Relaxed structures: PtS2

Biaxial strain was applied to a sheet of PtS2 in its plane. Positive strain is tensile. Only the atoms relaxed in the strained cells.

A sheet of PtS2, +1% biaxial strain in its plane, relaxed in PBEsol (GPAW):
3
Lattice="3.5697 0 0 -1.7848 3.0914 0 0 0 15.4162" pbc="T T F"
S 1.785 1.03 6.508
Pt 0 0 7.708
S 0 2.061 8.908

A sheet of PtS2, +2% biaxial strain in its plane, relaxed in PBEsol (GPAW):
3
Lattice="3.605 0 0 -1.8025 3.1221 0 0 0 15.4162" pbc="T T F"
S 1.803 1.041 6.528
Pt 0 0 7.708
S 0 2.081 8.888

A sheet of PtS2, +4% biaxial strain in its plane, relaxed in PBEsol (GPAW):
3
Lattice="3.6757 0 0 -1.8379 3.1833 0 0 0 15.4162" pbc="T T F"
S 1.838 1.061 6.568
Pt 0 0 7.708
S 0 2.122 8.848
